Mg6Cu2Pd (P-3m1)

Mg6Cu2Pd was modelled from Mg6Rh2Pd (P-3m1) by replacing Rh by Cu.

Method
Our DFT code relaxed the cell in r2SCAN, with our DFT code's soft PAW datasets, plane waves to 500 eV, Gaussian smearing of 0.1 eV. A copy was also relaxed with PBEsol (our DFT code) and the machine-learned potential MACE-MPA-0.

Computing times, on virtual CPUs of a shared AMD EPYC server
Method | k-points | One run
r2SCAN (our DFT code) | 8×8×4 | 35 s on 1 CPU
PBEsol (our DFT code) | 8×8×4 | 25 s on 1 CPU
r2SCAN+SOC (our DFT code) | 8×8×4 | 46 s on 2 CPUs
rMS-RPBEl (VASP) | 8×8×4 | not given
HSE06 (our DFT code) | 8×8×4 | 47 s on 6 CPUs
MACE-MPA-0 | n/a | under 1 s on 1 CPU
One run is the wall time to compute the 9-atom cell from scratch, at fixed geometry with those k-points, plus any analysis of its bands, orbitals and charges, which differs between methods.

The resistivity is only the part that phonons cause in a perfect, ordered crystal, by the Boltzmann equation with harmonic phonons and no thermal expansion. In tests, half of 74 compounds measured 1.1 to 2 times r2SCAN's value, or 1.2 to 2.1 times PBEsol's, in part from their defects. A quarter measured more, carbides often several times as much, and a few about a third less than was computed. The mean over directions is the inverse of the mean conductivity, and is near a polycrystal's value.

Structure
data_Mg6Cu2Pd
_symmetry_space_group_name_H-M 'P-3m1'
_symmetry_Int_Tables_number 164
_cell_length_a 4.608
_cell_length_b 4.608
_cell_length_c 8.516
_cell_angle_alpha 90
_cell_angle_beta 90
_cell_angle_gamma 120
loop_
_atom_site_label
_atom_site_fract_x
_atom_site_fract_y
_atom_site_fract_z
Mg1 0 0 0.3038
Mg2 0.3333 0.6667 0.0915
Mg3 0.3333 0.6667 0.4459
Cu1 0.6667 0.3333 0.2335
Pd1 0 0 0

Stability
At 0 K, r2SCAN finds no imaginary vibration in a supercell of 162 atoms.

Properties
Property | Method and value
Formation energy (eV/atom) | r2SCAN gives −0.162, PBEsol gives −0.151, MACE-MPA-0 gives −0.178
Volume per atom (Å³) | r2SCAN gives 17.40, PBEsol gives 17.24, MACE-MPA-0 gives 17.86
Resistivity from phonons at 300 K (mean over directions), in μΩ cm | r2SCAN gives 5.77, PBEsol gives 6.31
Bulk modulus (GPa) | PBEsol gives 61, MACE-MPA-0 gives 55

It has no band gap in r2SCAN. It has none in HSE06 either.